LiAlPBr (P63mc)

LiAlPBr was built from LiAlPCl (P63mc; itself made from ZnS by substitution) by replacing Cl by Br.

How was it computed?
PBEsol: plane-wave DFT (Quantum ESPRESSO), gave the structure
PET-MAD-S 1.6: machine-learned potential, relaxed for itself

Computing times, on virtual CPUs of a shared server
Method | k-points | One run
PBEsol (Quantum ESPRESSO) | 10×10×3 | 2.1 min on 4 CPUs
PET-MAD-S 1.6 | n/a | under 1 s on 1 CPU
One run is the wall time to compute the 8-atom cell from scratch, at fixed geometry with those k-points, plus any analysis of its bands, orbitals and charges, which differs between methods.

A machine-learned potential finds that this structure, once disturbed, distorts and gains at least 571 meV per atom. The density of states is a broadened average over interpolated bands, and can be 20% or more from the value at the Fermi level itself. The formation energy's elemental references include the Br2 molecule and orthorhombic P.

Where are the atoms?
The crystal is hexagonal, P63mc (No. 186), with a = 4.169 Å, c = 12.706 Å. Its sites are Li 2a (0, 0, 0.4538); Al 2b (1/3, 2/3, 0.2861); P 2b (1/3, 2/3, 0.4550); Br 2a (0, 0, 0.1801).

What does the calculation predict?
Formation energy (eV/atom): PBEsol gives −0.217, PET-MAD-S 1.6 gives −0.309
Volume per atom (Å³): PBEsol gives 23.91, PET-MAD-S 1.6 gives 24.74
Density of states at E_F (states/eV per atom): PBEsol gives 0.30

It has no band gap in PBEsol.

What is known of its stability?
At 0 K, PET-MAD-S 1.6 finds it unstable, with imaginary vibration at the zone centre (down to 64i cm⁻¹).